BVSi2 (R3m)

This crystal was modelled from BVC2 (R3m; itself made from SiGe by substitution) by replacing C by Si.

How was it computed?
Structure relaxed by PBE in the program GPAW. Also run on that structure: r2SCAN+rVV10 (VASP). Relaxed separately: the machine-learned potential MACE-MPA-0.

Computing times, on virtual CPUs of a shared server
Method | k-points | One run
PBE (GPAW) | 13×13×13 | 2.4 min on 4 CPUs
r2SCAN+rVV10 (VASP) | 13×13×13 | not given
MACE-MPA-0 | n/a | under 1 s on 1 CPU
One run is the wall time to compute the 4-atom cell from scratch, at fixed geometry with those k-points, plus any analysis of its bands, orbitals and charges, which differs between methods.

An atom moved by 1.1 Å as the cell relaxed, so its bonds may not be those that it was built with. The cell's proportions changed by 28% as it relaxed. A machine-learned potential finds that this structure, once disturbed, distorts and gains at least 179 meV per atom. The density of states is a broadened average over interpolated bands, and can be 20% or more from the value at the Fermi level itself. The Fermi velocity is from interpolated bands, which at times puts it 10 to 20% too low.

Where are the atoms?
The crystal is trigonal (R3m). Its primitive cell in extended XYZ format, in Å:
4
Lattice="3.0157 0 0 -1.5079 -2.6117 0 0 1.7411 -6.3714" pbc="T T T"
B 0 0 -1.178
Si 0 -1.741 -0.001
Si 1.508 -0.871 -4.337
V 0 -1.741 -2.448

What is known of its stability?
At 0 K, MACE-MPA-0 finds no imaginary vibration in a supercell of 16 atoms. In PBE it is unstable against its elements.

What does the calculation predict?
Property | PBE | MACE-MPA-0 | r2SCAN+rVV10
Formation energy (eV/atom) | 0.128 | 0.023 | n/a
Volume per atom (Å³) | 12.55 | 11.87 | n/a
Bulk modulus (GPa) | n/a | 147 | n/a
Density of states at E_F (states/eV per atom) | 0.45 | n/a | 0.42
Mean Fermi velocity (10⁵ m/s) | 4.6 | n/a | 5.0

It has no band gap in PBE, and the states at the Fermi level are mainly V d.